Relaxed structures from a DFT study of As on Hf's site in HfSiO4 (I41/amd)

They can include metastable forms and reference structures, such as a clean host or a free molecule. Learned potentials proposed many of the starting structures, and made any amorphous part.

A periodic cell (AsHf15O64Si16, charge +1), relaxed in r2SCAN:
96
Lattice="6.5812 -6.5812 5.9708 6.5812 6.5812 5.9708 -6.5812 -6.5812 5.9708" pbc="T T T"
O -1.216 -1.65 2.65
O 1.216 -1.65 2.65
Si 0 -1.651 3.728
Hf 3.297 1.642 3.735
O 3.363 -2.865 4.166
O 3.368 -0.433 4.164
O 0 -2.863 4.814
O 0 -0.442 4.819
Hf -0.001 -4.938 5.238
Si 3.421 -1.649 5.239
O -4.514 -4.934 5.642
O -2.078 -4.932 5.643
O 2.079 -4.932 5.641
O 4.514 -4.935 5.641
O 2.079 1.632 5.644
O 4.513 1.638 5.637
O 2.194 -1.648 6.318
O 4.671 -1.645 6.368
Si -3.298 -4.936 6.723
Si 3.298 -4.936 6.723
Hf 0 -1.649 6.701
Si 3.3 1.638 6.722
Hf 6.583 4.931 6.722
As 6.583 -1.672 6.999
O 0.001 -6.144 7.137
O 6.581 -6.047 7.118
O 0 -3.703 7.113
O 6.581 -3.573 7.135
O 6.582 0.245 7.124
O 6.581 2.736 7.119
O -3.294 -6.152 7.807
O 3.294 -6.151 7.808
O -3.314 -3.712 7.798
O 3.314 -3.713 7.798
O 3.31 0.417 7.8
O 3.3 2.852 7.809
Hf -3.273 -8.231 8.216
Hf 3.273 -8.231 8.218
Si 0 -4.914 8.2
Si 6.582 -4.862 8.227
Hf 3.262 -1.65 8.239
Si 6.582 1.539 8.216
O -1.21 -8.243 8.615
O 1.21 -8.243 8.615
O 5.404 -1.657 8.607
O 7.757 -1.657 8.606
O -1.209 -1.649 8.613
O 1.209 -1.648 8.613
O -1.221 -4.882 9.27
O 1.222 -4.882 9.27
O 5.364 -4.893 9.294
O 7.798 -4.893 9.295
O 5.367 1.577 9.289
O 7.796 1.578 9.29
Si 0 -8.218 9.718
Hf 3.283 -4.938 9.711
Si 0.001 -1.644 9.71
Hf 3.285 1.643 9.711
Hf 9.877 1.643 9.707
Si 6.581 -1.654 9.762
O 3.219 -9.446 10.137
O 3.214 -7.014 10.135
O 3.304 -2.857 10.119
O 9.86 -2.857 10.119
O 3.302 -0.439 10.119
O 9.862 -0.439 10.12
O 0 -6.938 10.683
O 0 -9.456 10.761
O -0.001 -2.854 10.798
O 6.582 -2.87 10.806
O -0.001 -0.431 10.795
O 6.582 -0.435 10.805
Hf 0.001 -11.495 11.162
Si 3.161 -8.229 11.209
Hf 0.002 -4.958 11.153
Hf 6.58 -4.945 11.211
Si 3.288 -1.648 11.21
Si 9.875 -1.648 11.211
O 2.068 -4.943 11.609
O 4.503 -4.949 11.616
O 1.91 -8.226 12.338
O 4.388 -8.229 12.288
O 2.067 -1.649 12.281
O 4.507 -1.648 12.284
O 8.657 -1.648 12.285
O 11.096 -1.649 12.282
Si 3.282 -4.943 12.694
Hf 6.581 -1.654 12.736
O 6.582 -6.174 13.095
O 6.582 -3.74 13.102
O 3.271 -6.166 13.771
O 3.282 -3.728 13.779
Hf 3.32 -8.23 14.207
Si 6.581 -4.956 14.176
O 5.364 -4.966 15.253
O 7.799 -4.966 15.252

A periodic cell (AsHf15O64Si16, charge -1), relaxed in r2SCAN:
96
Lattice="6.5812 -6.5812 5.9708 6.5812 6.5812 5.9708 -6.5812 -6.5812 5.9708" pbc="T T T"
O -1.221 -1.647 2.659
O 1.221 -1.648 2.659
Si 0 -1.641 3.733
Hf 3.295 1.656 3.734
O 3.299 -2.855 4.144
O 3.288 -0.421 4.141
O 0 -2.86 4.807
O 0 -0.418 4.803
Hf 0 -4.934 5.226
Si 3.287 -1.637 5.226
O -4.501 -4.938 5.633
O -2.07 -4.926 5.642
O 2.071 -4.926 5.641
O 4.501 -4.939 5.632
O 2.071 1.65 5.642
O 4.503 1.655 5.636
O 2.052 -1.64 6.288
O 4.463 -1.626 6.341
Si -3.291 -4.928 6.717
Si 3.291 -4.928 6.717
Hf 0 -1.64 6.721
As 6.581 -1.615 6.709
Si 3.291 1.652 6.718
Hf 6.58 4.939 6.717
O 0.001 -6.142 7.134
O 6.581 -3.768 7.089
O 0 -3.712 7.13
O 6.585 0.472 7.102
O 6.581 2.881 7.137
O 6.581 -6.179 7.152
O -3.295 -6.148 7.794
O 3.295 -6.149 7.793
O -3.283 -3.718 7.802
O 3.284 -3.717 7.801
O 3.284 0.442 7.803
O 3.293 2.873 7.793
Hf -3.285 -8.219 8.209
Hf 3.287 -8.219 8.208
Si 0 -4.925 8.213
Si 6.581 -4.937 8.207
Hf 3.312 -1.637 8.204
Si 6.581 1.655 8.207
O -1.219 -8.212 8.603
O 1.219 -8.213 8.604
O -1.218 -1.637 8.623
O 1.218 -1.637 8.624
O 5.316 -1.635 8.717
O 7.85 -1.636 8.718
O -1.222 -4.918 9.282
O 1.223 -4.918 9.283
O 5.365 -4.927 9.293
O 7.798 -4.926 9.292
O 5.364 1.651 9.29
O 7.798 1.652 9.29
Si 0 -8.223 9.692
Hf 3.289 -4.926 9.701
Si 0 -1.638 9.703
Si 6.582 -1.639 9.713
Hf 3.287 1.649 9.702
Hf 9.876 1.648 9.704
O 3.285 -9.436 10.114
O 3.294 -7.003 10.112
O 3.272 -2.865 10.129
O 9.893 -2.865 10.129
O 3.271 -0.415 10.128
O 9.892 -0.414 10.127
O -0.001 -9.492 10.682
O 0 -6.967 10.71
O 0 -2.859 10.782
O 6.581 -2.858 10.803
O 0 -0.423 10.787
O 6.582 -0.419 10.803
Hf -0.002 -11.492 11.204
Si 3.296 -8.219 11.198
Hf -0.002 -4.947 11.2
Hf 6.582 -4.925 11.196
Si 3.285 -1.639 11.194
Si 9.879 -1.639 11.194
O 2.079 -4.926 11.605
O 4.51 -4.932 11.613
O 2.121 -8.207 12.313
O 4.531 -8.221 12.261
O 2.073 -1.641 12.281
O 4.505 -1.638 12.269
O 8.658 -1.639 12.269
O 11.09 -1.64 12.28
Si 3.29 -4.93 12.689
Hf 6.582 -1.637 12.687
O 6.581 -6.145 13.093
O 6.581 -3.713 13.11
O 3.296 -6.139 13.774
O 3.289 -3.709 13.764
Hf 3.272 -8.219 14.177
Si 6.581 -4.936 14.183
O 5.356 -4.954 15.248
O 7.807 -4.953 15.248

A periodic cell (AsHf15O64Si16, charge -3), relaxed in r2SCAN:
96
Lattice="6.5812 -6.5812 5.9708 6.5812 6.5812 5.9708 -6.5812 -6.5812 5.9708" pbc="T T T"
O -1.229 -1.641 2.681
O 1.228 -1.641 2.681
Si -0.001 -1.639 3.739
Hf 3.313 1.661 3.734
O 3.339 -2.851 4.159
O 3.34 -0.427 4.158
O -0.001 -2.873 4.79
O 0 -0.406 4.789
Hf -0.001 -4.976 5.199
Si 3.315 -1.638 5.259
O -4.515 -4.887 5.647
O -2.084 -4.94 5.632
O 2.086 -4.941 5.63
O 4.515 -4.887 5.646
O 4.517 1.608 5.647
O 2.086 1.662 5.631
O 2.018 -1.64 6.243
O 4.411 -1.636 6.456
Si -3.298 -4.922 6.718
Si 3.298 -4.923 6.718
Hf 0 -1.638 6.696
Si 3.298 1.644 6.717
Hf 6.582 4.944 6.727
As 6.587 -1.622 6.952
O 0.001 -6.146 7.1
O 6.582 -3.779 7.075
O 0.001 -3.722 7.095
O 6.582 0.502 7.069
O 6.581 -6.188 7.161
O 6.581 2.91 7.159
O -3.3 -6.148 7.787
O 3.299 -6.148 7.788
O -3.263 -3.726 7.813
O 3.263 -3.728 7.813
O 3.264 0.449 7.813
O 3.3 2.869 7.788
Hf -3.273 -8.221 8.196
Hf 3.272 -8.221 8.199
Si 0 -4.928 8.184
Si 6.582 -4.94 8.197
Hf 3.251 -1.64 8.239
Si 6.582 1.664 8.196
O -1.223 -8.22 8.519
O 1.223 -8.221 8.519
O -1.186 -1.638 8.599
O 1.187 -1.639 8.599
O -1.228 -4.881 9.238
O 1.229 -4.881 9.238
O 4.962 -1.648 9.177
O 8.209 -1.648 9.188
O 5.357 -4.922 9.278
O 7.805 -4.921 9.279
O 5.357 1.64 9.275
O 7.805 1.641 9.276
Si 6.584 -1.637 9.507
Si 0 -8.22 9.624
Hf 3.267 -4.919 9.71
Si 0.001 -1.638 9.709
Hf 3.265 1.641 9.707
Hf 9.898 1.642 9.703
O 3.241 -9.433 10.131
O 3.24 -7.007 10.13
O 3.049 -2.908 10.186
O 10.119 -2.909 10.187
O 3.055 -0.371 10.186
O 10.113 -0.371 10.186
O -0.001 -9.567 10.479
O 0 -6.87 10.475
O 6.581 -2.866 10.742
O 6.581 -0.412 10.74
O -0.001 -2.859 10.782
O 0 -0.418 10.783
Hf 0.002 -11.44 11.174
Si 3.266 -8.219 11.23
Hf 0.003 -4.994 11.169
Hf 6.58 -4.883 11.171
Si 3.238 -1.64 11.176
Si 9.923 -1.64 11.175
O 2.065 -4.972 11.619
O 4.496 -4.921 11.604
O 4.563 -8.221 12.214
O 4.484 -1.639 12.217
O 8.679 -1.64 12.217
O 2.068 -1.639 12.326
O 11.094 -1.639 12.328
O 2.169 -8.218 12.428
Hf 6.58 -1.643 12.563
Si 3.283 -4.938 12.689
O 6.583 -6.138 13.068
O 6.582 -3.715 13.074
O 3.316 -6.134 13.784
O 3.281 -3.711 13.759
Hf 3.332 -8.221 14.208
Si 6.582 -4.932 14.157
O 5.353 -4.978 15.212
O 7.81 -4.978 15.212

A periodic cell (AsHf15O64Si16, charge -2, atomic moments summing to 0.7 μB), relaxed in r2SCAN:
96
Lattice="6.5812 -6.5812 5.9708 6.5812 6.5812 5.9708 -6.5812 -6.5812 5.9708" pbc="T T T"
O -1.225 -1.641 2.67
O 1.225 -1.641 2.67
Si 0 -1.64 3.732
Hf 3.298 1.661 3.73
O 3.314 -2.854 4.149
O 3.313 -0.423 4.149
O 0 -2.865 4.795
O 0 -0.415 4.795
Hf 0 -4.94 5.226
Si 3.295 -1.638 5.241
O -4.502 -4.927 5.632
O -2.075 -4.924 5.643
O 2.076 -4.924 5.642
O 4.502 -4.928 5.631
O 2.076 1.646 5.642
O 4.503 1.649 5.631
O 2.037 -1.64 6.273
O 4.44 -1.636 6.386
Si -3.297 -4.924 6.718
Si 3.297 -4.924 6.717
Hf 0 -1.638 6.711
As 6.582 -1.634 6.718
Si 3.297 1.645 6.718
Hf 6.583 4.943 6.724
O 6.581 0.502 7.05
O 0 -6.132 7.147
O 6.581 -3.782 7.05
O 0.001 -3.708 7.104
O 6.582 -6.185 7.165
O 6.581 2.905 7.163
O -3.296 -6.145 7.793
O 3.296 -6.144 7.793
O -3.293 -3.717 7.804
O 3.293 -3.718 7.804
O 3.293 0.44 7.804
O 3.297 2.866 7.793
Hf -3.281 -8.221 8.208
Hf 3.281 -8.22 8.21
Si 0 -4.904 8.208
Si 6.582 -4.927 8.195
Hf 3.32 -1.639 8.23
Si 6.582 1.647 8.195
O -1.227 -8.219 8.559
O 1.228 -8.219 8.559
O -1.213 -1.639 8.618
O 1.213 -1.639 8.617
O 5.215 -1.639 8.923
O 7.948 -1.64 8.924
O 5.366 -4.909 9.286
O 7.797 -4.908 9.288
O -1.235 -4.845 9.254
O 1.236 -4.845 9.253
O 5.365 1.629 9.286
O 7.797 1.629 9.287
Si 0 -8.22 9.654
Hf 3.283 -4.92 9.705
Si 0 -1.638 9.703
Hf 3.28 1.642 9.705
Hf 9.882 1.642 9.701
Si 6.581 -1.64 9.752
O 3.269 -9.436 10.119
O 3.27 -7.004 10.119
O 3.205 -2.875 10.152
O 9.958 -2.874 10.152
O 3.206 -0.403 10.152
O 9.957 -0.404 10.152
O 0 -9.586 10.483
O 0 -6.853 10.484
O -0.001 -2.852 10.788
O 6.581 -2.867 10.848
O 0 -0.426 10.789
O 6.582 -0.412 10.848
Hf 0.002 -11.482 11.179
Si 3.287 -8.22 11.211
Hf 0.002 -4.958 11.178
Hf 6.58 -4.92 11.198
Si 3.265 -1.639 11.198
Si 9.898 -1.639 11.198
O 2.078 -4.932 11.603
O 4.506 -4.935 11.614
O 4.546 -8.222 12.242
O 2.07 -1.639 12.302
O 4.494 -1.639 12.258
O 8.67 -1.639 12.259
O 11.093 -1.639 12.303
O 2.142 -8.218 12.355
Si 3.285 -4.936 12.689
Hf 6.581 -1.64 12.688
O 6.582 -6.151 13.074
O 6.582 -3.727 13.119
O 3.289 -6.142 13.775
O 3.285 -3.714 13.764
Hf 3.261 -8.22 14.196
Si 6.581 -4.955 14.179
O 5.346 -5.015 15.225
O 7.817 -5.015 15.225

A periodic cell (AsHf15O64Si16, atomic moments summing to 0.9 μB), relaxed in r2SCAN:
96
Lattice="6.5812 -6.5812 5.9708 6.5812 6.5812 5.9708 -6.5812 -6.5812 5.9708" pbc="T T T"
O -1.217 -1.648 2.653
O 1.217 -1.648 2.654
Si 0 -1.649 3.73
Hf 3.296 1.641 3.736
O 3.317 -2.865 4.158
O 3.32 -0.434 4.158
O 0 -2.865 4.81
O 0 -0.436 4.813
Hf 0 -4.934 5.235
Si 3.335 -1.649 5.238
O -4.506 -4.943 5.64
O -2.074 -4.936 5.648
O 2.075 -4.937 5.646
O 4.507 -4.943 5.639
O 2.075 1.638 5.646
O 4.506 1.646 5.639
O 2.099 -1.649 6.305
O 4.52 -1.65 6.372
Si -3.295 -4.939 6.724
Si 3.295 -4.939 6.723
Hf 0 -1.648 6.712
Si 3.294 1.641 6.723
Hf 6.583 4.933 6.718
As 6.583 -1.661 6.954
O 0 -6.147 7.142
O 6.581 -6.115 7.134
O 0 -3.715 7.122
O 6.582 -3.674 7.132
O 6.582 0.374 7.128
O 6.581 2.819 7.138
O -3.293 -6.157 7.803
O 3.293 -6.156 7.803
O -3.296 -3.723 7.804
O 3.296 -3.724 7.804
O 3.294 0.426 7.804
O 3.296 2.857 7.804
Hf -3.278 -8.231 8.218
Hf 3.278 -8.23 8.22
Si 0 -4.924 8.212
Si 6.582 -4.911 8.224
Hf 3.274 -1.649 8.214
Si 6.582 1.608 8.222
O -1.214 -8.236 8.614
O 1.214 -8.236 8.614
O -1.213 -1.651 8.625
O 1.213 -1.65 8.624
O 5.384 -1.651 8.631
O 7.778 -1.651 8.632
O -1.224 -4.897 9.278
O 1.224 -4.897 9.278
O 5.364 -4.92 9.298
O 7.798 -4.921 9.299
O 5.364 1.618 9.298
O 7.798 1.619 9.299
Si 0 -8.228 9.719
Hf 3.285 -4.94 9.711
Si 6.581 -1.65 9.75
Si 0 -1.649 9.713
Hf 3.285 1.642 9.711
Hf 9.877 1.643 9.707
O 3.265 -9.446 10.128
O 3.262 -7.015 10.128
O 3.304 -2.862 10.118
O 9.86 -2.862 10.119
O 3.303 -0.435 10.118
O 9.86 -0.436 10.119
O 0 -9.497 10.707
O 0 -6.945 10.681
O -0.001 -2.864 10.794
O 6.581 -2.869 10.804
O 0 -0.431 10.791
O 6.582 -0.431 10.805
Hf 0.002 -11.487 11.181
Si 3.246 -8.23 11.208
Hf 0.002 -4.973 11.181
Hf 6.58 -4.946 11.207
Si 3.292 -1.649 11.202
Si 9.871 -1.649 11.203
O 2.075 -4.936 11.611
O 4.507 -4.943 11.618
O 2.06 -8.231 12.342
O 4.482 -8.23 12.275
O 2.075 -1.649 12.278
O 4.509 -1.649 12.28
O 8.655 -1.649 12.28
O 11.088 -1.649 12.279
Si 3.287 -4.941 12.694
Hf 6.581 -1.651 12.728
O 6.582 -6.165 13.097
O 6.582 -3.735 13.108
O 3.287 -6.157 13.775
O 3.285 -3.723 13.774
Hf 3.307 -8.23 14.183
Si 6.581 -4.953 14.183
O 5.359 -4.971 15.252
O 7.804 -4.971 15.251

A periodic cell (AsHf15O64Si16, charge +1), relaxed in r2SCAN:
96
Lattice="6.5812 -6.5812 5.9708 6.5812 6.5812 5.9708 -6.5812 -6.5812 5.9708" pbc="T T T"
O -1.219 -1.636 2.636
O 1.211 -1.638 2.635
Si -0.004 -1.631 3.716
Hf 3.287 1.652 3.719
O 3.357 -2.853 4.146
O 3.345 -0.421 4.151
O -0.004 -2.84 4.809
O -0.002 -0.416 4.795
Hf -0.004 -4.922 5.225
Si 3.4 -1.639 5.221
O -4.515 -4.924 5.624
O -2.081 -4.92 5.63
O 2.073 -4.919 5.63
O 4.506 -4.929 5.621
O 2.074 1.649 5.622
O 4.512 1.644 5.627
O 2.18 -1.64 6.306
O 4.65 -1.642 6.346
Si -3.301 -4.926 6.708
Si 3.294 -4.926 6.707
Hf -0.004 -1.635 6.689
Si 3.292 1.649 6.705
Hf 6.579 4.953 6.71
As 6.576 -1.577 6.898
O -0.004 -6.131 7.108
O 6.578 -6.016 7.106
O -0.004 -3.698 7.125
O 6.571 -3.526 7.089
O 6.577 0.319 7.121
O 6.575 2.778 7.104
O -3.306 -6.142 7.792
O 3.297 -6.141 7.793
O -3.301 -3.706 7.788
O 3.298 -3.707 7.787
O 3.309 0.428 7.781
O 3.288 2.865 7.789
Hf -3.281 -8.219 8.202
Hf 3.273 -8.218 8.203
Si -0.004 -4.925 8.194
Si 6.577 -4.805 8.192
Hf 3.268 -1.639 8.223
Si 6.578 1.595 8.216
O -1.214 -8.185 8.611
O 1.206 -8.187 8.61
O -1.214 -1.638 8.6
O 1.206 -1.638 8.6
O 5.396 -1.611 8.577
O 7.757 -1.617 8.577
O -1.215 -4.941 9.282
O 1.208 -4.94 9.28
O 5.362 -4.855 9.268
O 7.793 -4.849 9.266
O 5.359 1.622 9.281
O 7.796 1.621 9.28
Si -0.004 -8.258 9.704
Hf 3.287 -4.927 9.694
Si -0.004 -1.648 9.694
Si 6.577 -1.625 9.723
Hf 3.276 1.652 9.695
Hf 9.878 1.65 9.692
O 3.216 -9.433 10.115
O 3.226 -7.001 10.123
O 3.295 -2.848 10.105
O 9.863 -2.849 10.105
O 3.301 -0.428 10.106
O 9.851 -0.43 10.103
O -0.006 -9.545 10.649
O -0.002 -7.073 10.842
O -0.005 -2.867 10.775
O 6.576 -2.841 10.779
O -0.004 -0.443 10.787
O 6.579 -0.412 10.781
Hf -0.004 -11.508 11.135
Si 3.173 -8.22 11.192
Hf -0.001 -4.949 11.16
Hf 6.575 -4.92 11.182
Si 3.285 -1.638 11.195
Si 9.87 -1.638 11.194
O 2.062 -4.933 11.601
O 4.499 -4.935 11.595
O 1.923 -8.228 12.318
O 4.395 -8.221 12.274
O 2.063 -1.639 12.266
O 4.502 -1.637 12.272
O 8.654 -1.639 12.272
O 11.091 -1.637 12.266
Si 3.282 -4.932 12.679
Hf 6.577 -1.632 12.707
O 6.579 -6.159 13.06
O 6.577 -3.719 13.097
O 3.262 -6.156 13.751
O 3.289 -3.715 13.763
Hf 3.305 -8.219 14.189
Si 6.577 -4.954 14.155
O 5.353 -4.998 15.222
O 7.802 -4.995 15.221

A periodic cell (AsHf15O64Si16, charge +1), relaxed in r2SCAN:
96
Lattice="6.5812 -6.5812 5.9708 6.5812 6.5812 5.9708 -6.5812 -6.5812 5.9708" pbc="T T T"
O -1.217 -1.647 2.628
O 1.208 -1.648 2.62
Si -0.003 -1.647 3.709
Hf 3.294 1.652 3.703
O 3.333 -2.864 4.124
O 3.335 -0.429 4.123
O -0.001 -2.863 4.79
O 0 -0.433 4.793
Hf 0 -4.95 5.196
Si 3.367 -1.647 5.191
O -4.512 -4.928 5.612
O -2.076 -4.929 5.608
O 2.078 -4.934 5.609
O 4.515 -4.922 5.614
O 2.077 1.641 5.608
O 4.514 1.631 5.613
O 2.173 -1.646 6.295
O 4.637 -1.645 6.293
As 6.539 -1.662 6.612
Si -3.292 -4.932 6.692
Si 3.295 -4.933 6.691
Hf -0.005 -1.645 6.685
Si 3.294 1.641 6.69
Hf 6.581 4.935 6.704
O 0.001 -6.152 7.099
O 6.584 -6.051 7.093
O 0.002 -3.712 7.099
O 6.58 -3.585 7.064
O 6.585 0.28 7.06
O 6.583 2.751 7.093
O -3.296 -6.152 7.77
O 3.294 -6.15 7.774
O -3.293 -3.715 7.773
O 3.302 -3.712 7.77
O 3.3 0.421 7.769
O 3.296 2.856 7.775
Hf -3.29 -8.228 8.177
Hf 3.284 -8.227 8.186
Si 0.002 -4.931 8.173
Si 6.583 -4.839 8.183
Hf 3.297 -1.645 8.21
Si 6.584 1.536 8.179
O 5.42 -1.648 8.531
O -1.217 -8.237 8.594
O 1.208 -8.232 8.597
O 7.853 -1.656 8.645
O -1.202 -1.647 8.583
O 1.221 -1.646 8.592
O 5.365 1.587 9.249
O -1.21 -4.938 9.259
O 1.214 -4.934 9.258
O 5.364 -4.887 9.252
O 7.798 -4.876 9.255
O 7.798 1.58 9.254
Si -0.006 -8.218 9.665
Hf 3.29 -4.935 9.679
Si 0.005 -1.645 9.676
Si 6.608 -1.65 9.668
Hf 3.291 1.644 9.679
Hf 9.873 1.639 9.674
O 3.228 -9.444 10.1
O 3.225 -7.011 10.099
O 3.303 -2.856 10.088
O 9.908 -2.864 10.107
O 3.303 -0.434 10.089
O 9.905 -0.427 10.108
O -0.01 -9.399 10.81
O -0.017 -7.021 10.775
O -0.001 -2.856 10.769
O 6.559 -2.858 10.756
O -0.001 -0.433 10.767
O 6.564 -0.438 10.753
Hf 0.002 -11.528 11.15
Hf 0.003 -4.929 11.146
Si 3.182 -8.226 11.172
Hf 6.58 -4.928 11.168
Si 3.289 -1.645 11.176
Si 9.888 -1.646 11.183
O 2.071 -4.943 11.581
O 4.504 -4.944 11.579
O 2.063 -1.646 12.245
O 1.914 -8.225 12.282
O 4.391 -8.227 12.261
O 4.499 -1.645 12.259
O 8.661 -1.647 12.25
O 11.1 -1.645 12.267
Hf 6.577 -1.649 12.648
Si 3.288 -4.941 12.663
O 6.582 -6.16 13.076
O 6.585 -3.725 13.065
O 3.289 -6.157 13.745
O 3.282 -3.722 13.742
Si 6.582 -4.938 14.147
Hf 3.287 -8.227 14.191
O 5.373 -4.92 15.236
O 7.793 -4.928 15.235

A periodic cell (AsHf15O64Si16, atomic moments summing to 0.9 μB), relaxed in r2SCAN:
96
Lattice="6.5812 -6.5812 5.9708 6.5812 6.5812 5.9708 -6.5812 -6.5812 5.9708" pbc="T T T"
O -1.212 -1.651 2.645
O 1.222 -1.65 2.647
Si 0.004 -1.653 3.724
Hf 3.302 1.634 3.728
O 3.315 -2.869 4.145
O 3.324 -0.44 4.147
O 0.002 -2.869 4.803
O 0.001 -0.439 4.806
Hf 0.005 -4.944 5.223
Si 3.334 -1.656 5.227
O -4.5 -4.947 5.632
O -2.067 -4.942 5.637
O 2.081 -4.944 5.635
O 4.514 -4.943 5.633
O 2.08 1.633 5.638
O 4.511 1.641 5.629
O 2.1 -1.652 6.295
O 4.526 -1.666 6.352
Si -3.287 -4.945 6.714
Si 3.299 -4.945 6.714
Hf 0.006 -1.653 6.705
Si 3.3 1.635 6.713
Hf 6.588 4.927 6.713
As 6.622 -1.697 6.848
O 0.006 -6.156 7.131
O 6.585 -6.12 7.123
O 0.005 -3.721 7.115
O 6.603 -3.687 7.112
O 6.598 0.385 7.103
O 6.585 2.822 7.132
O -3.286 -6.162 7.794
O 3.3 -6.163 7.793
O -3.289 -3.728 7.794
O 3.294 -3.732 7.797
O 3.296 0.422 7.796
O 3.304 2.852 7.794
Hf -3.277 -8.235 8.208
Hf 3.287 -8.235 8.209
Si 0.006 -4.932 8.203
Si 6.589 -4.916 8.215
Hf 3.296 -1.657 8.205
Si 6.59 1.602 8.208
O -1.209 -8.247 8.611
O 1.22 -8.247 8.608
O -1.208 -1.656 8.617
O 1.219 -1.656 8.613
O 5.366 -1.664 8.639
O 7.788 -1.663 8.619
O -1.217 -4.912 9.271
O 1.228 -4.912 9.271
O 5.369 -4.92 9.285
O 7.804 -4.93 9.29
O 5.372 1.611 9.287
O 7.804 1.617 9.288
Si 0.007 -8.227 9.705
Hf 3.288 -4.941 9.7
Si 0.008 -1.654 9.702
Si 6.579 -1.657 9.722
Hf 3.294 1.633 9.702
Hf 9.88 1.639 9.697
O 3.274 -9.452 10.118
O 3.266 -7.019 10.118
O 3.298 -2.869 10.115
O 9.869 -2.868 10.111
O 3.298 -0.439 10.113
O 9.87 -0.44 10.112
O 0.012 -9.468 10.747
O 0.01 -6.958 10.69
O 0.006 -2.867 10.786
O 6.593 -2.873 10.791
O 0.007 -0.435 10.78
O 6.593 -0.438 10.789
Hf 0.009 -11.506 11.177
Si 3.255 -8.237 11.195
Hf 0.008 -4.97 11.18
Hf 6.587 -4.946 11.198
Si 3.295 -1.654 11.194
Si 9.878 -1.654 11.194
O 2.083 -4.939 11.601
O 4.514 -4.95 11.608
O 2.055 -8.245 12.32
O 4.48 -8.235 12.271
O 2.079 -1.653 12.274
O 4.513 -1.653 12.27
O 8.663 -1.654 12.273
O 11.096 -1.653 12.269
Si 3.295 -4.947 12.685
Hf 6.587 -1.657 12.705
O 6.586 -6.167 13.096
O 6.587 -3.737 13.097
O 3.294 -6.163 13.766
O 3.294 -3.729 13.764
Hf 3.305 -8.236 14.181
Si 6.587 -4.952 14.176
O 7.806 -4.956 15.249
O 5.369 -4.956 15.251

A periodic cell (AsHf15O64Si16, atomic moments summing to 0.9 μB), relaxed in r2SCAN:
96
Lattice="6.5812 -6.5812 5.9708 6.5812 6.5812 5.9708 -6.5812 -6.5812 5.9708" pbc="T T T"
O -1.217 -1.647 2.652
O 1.218 -1.647 2.653
Si 0 -1.647 3.732
Hf 3.294 1.647 3.732
O 3.312 -2.863 4.145
O 3.309 -0.429 4.144
O 0 -2.864 4.811
O -0.001 -0.429 4.81
Hf 0.001 -4.942 5.226
Si 3.325 -1.646 5.222
O -4.506 -4.939 5.634
O -2.072 -4.933 5.637
O 2.073 -4.932 5.638
O 4.507 -4.939 5.634
O 2.073 1.641 5.637
O 4.507 1.645 5.635
O 2.103 -1.647 6.301
O 4.533 -1.643 6.338
Si -3.291 -4.936 6.716
Si 3.292 -4.936 6.716
Hf 0.001 -1.647 6.712
As 6.587 -1.634 6.703
Si 3.292 1.644 6.717
Hf 6.581 4.934 6.721
O 0.001 -6.151 7.128
O 6.582 -6.127 7.132
O 0 -3.715 7.128
O 6.584 -3.697 7.092
O 6.584 0.403 7.093
O 6.582 2.831 7.13
O -3.295 -6.154 7.795
O 3.295 -6.155 7.795
O -3.289 -3.721 7.799
O 3.289 -3.721 7.799
O 3.288 0.428 7.799
O 3.294 2.863 7.795
Hf -3.286 -8.227 8.207
Hf 3.287 -8.227 8.206
Si 0.001 -4.934 8.206
Si 6.582 -4.902 8.209
Hf 3.299 -1.646 8.216
Si 6.582 1.611 8.21
O -1.216 -8.225 8.615
O 1.217 -8.225 8.614
O -1.215 -1.645 8.617
O 1.215 -1.645 8.617
O 7.814 -1.644 8.649
O 5.341 -1.644 8.658
O -1.217 -4.934 9.284
O 1.218 -4.934 9.285
O 5.365 -4.916 9.288
O 7.799 -4.917 9.288
O 5.364 1.624 9.288
O 7.799 1.625 9.288
Si 0.001 -8.231 9.697
Hf 3.289 -4.934 9.7
Si 0 -1.646 9.702
Si 6.58 -1.646 9.704
Hf 3.289 1.642 9.701
Hf 9.875 1.642 9.703
O 3.27 -9.444 10.116
O 3.273 -7.01 10.116
O 3.281 -2.865 10.121
O 9.879 -2.864 10.12
O 3.281 -0.427 10.122
O 9.879 -0.428 10.121
O 0.002 -9.465 10.749
O 0.002 -7.003 10.764
O 0.001 -2.862 10.786
O 6.583 -2.863 10.789
O 0.001 -0.432 10.788
O 6.583 -0.43 10.789
Hf 0 -11.512 11.188
Si 3.258 -8.227 11.193
Hf -0.001 -4.941 11.187
Hf 6.582 -4.931 11.196
Si 3.286 -1.646 11.198
Si 9.877 -1.646 11.198
O 2.075 -4.936 11.605
O 4.509 -4.94 11.608
O 2.048 -8.224 12.308
O 4.478 -8.228 12.274
O 2.069 -1.647 12.278
O 4.506 -1.646 12.274
O 8.658 -1.646 12.274
O 11.095 -1.646 12.277
Si 3.29 -4.938 12.687
Hf 6.582 -1.645 12.685
O 6.581 -6.158 13.096
O 6.582 -3.721 13.101
O 3.292 -6.153 13.769
O 3.288 -3.719 13.766
Hf 3.284 -8.227 14.189
Si 6.582 -4.942 14.176
O 5.363 -4.945 15.253
O 7.8 -4.945 15.254
